FeNi5Au2N2 (I4/mmm)

This crystal was modelled from Co3AuN (Pm-3m) by replacing 16.7% of the Co by Fe in an ordered pattern, then replacing Co by Ni.

Method
We optimised the atoms and lattice with plane-wave r2SCAN in VASP, keeping the symmetry. We then ran the hybrid HSE06 (VASP) on the result. For comparison we relaxed it with PBEsol (VASP).

Computing times, on virtual CPUs of a shared Intel Xeon server
Method | k-points | One run
r2SCAN (VASP) | 8×8×8 | not given
r2SCAN (GPAW) | 8×8×8 | 31 min on 8 CPUs
PBEsol (VASP) | 8×8×8 | not given
v2-sregTM (VASP) | 8×8×8 | not given
HSE06 (VASP) | 4×4×4 | not given
PBEsol+DMFT (w2dynamics) | 8×8×8 | not given
One run is the wall time to compute the 10-atom cell from scratch, at fixed geometry with those k-points, plus any analysis of its bands, orbitals and charges, which differs between methods. DMFT's k-points and times are for primitive cells, which can have fewer atoms, and one run covers its bands and all the iterations of its loop.

r2SCAN tends to overstate a metal's moments. The density of states is a broadened average over interpolated bands, and can be 20% or more from the value at the Fermi level itself. Bulk FeNi5Au2N2 was computed with parallel spins. At its relaxed geometry under PBEsol, one antiparallel start ends within 15 meV per magnetic atom, so the true order is left open.

Structure
data_FeNi5Au2N2
_symmetry_space_group_name_H-M 'I4/mmm'
_symmetry_Int_Tables_number 139
_cell_length_a 5.395
_cell_length_b 5.395
_cell_length_c 7.672
_cell_angle_alpha 90
_cell_angle_beta 90
_cell_angle_gamma 90
loop_
_atom_site_label
_atom_site_fract_x
_atom_site_fract_y
_atom_site_fract_z
N1 0 0 0.2455
Fe1 0 0 0.5
Ni1 0 0 0
Ni2 0.25 0.25 0.25
Au1 0 0.5 0

Properties
Property | Method and value
Formation energy (eV/atom) | r2SCAN gives −0.096, PBEsol gives −0.122
Spin moment per atom (μB) | r2SCAN gives 0.39, HSE06 gives 0.56, PBEsol gives 0.37
Volume per atom (Å³) | r2SCAN gives 11.16, PBEsol gives 10.90
Density of states at E_F (states/eV per atom) | r2SCAN gives 0.74, PBEsol gives 0.83

It has no band gap in r2SCAN, and the states at the Fermi level are mainly Ni d. In GPAW, r2SCAN gives a formation energy of −0.049 eV/atom. Dynamical mean-field theory (PBEsol+DMFT in w2dynamics; U = 7.2 eV and J = 0.82 eV on Fe d; U = 8.9 eV and J = 0.93 eV on Ni d; a static U of 6 eV on N p) describes the paramagnet at 600 K. Such results depend on U and J, and some true Mott insulators stay metals. The paramagnet is a bad metal, in which d electrons of Fe scatter too strongly to form quasiparticles, so it has no mass enhancement. It has unscreened d moments of up to 2.6 μB.

Stability
At 0 K, the machine-learned potential PET-OMat-S finds no imaginary vibration in a supercell of 80 atoms.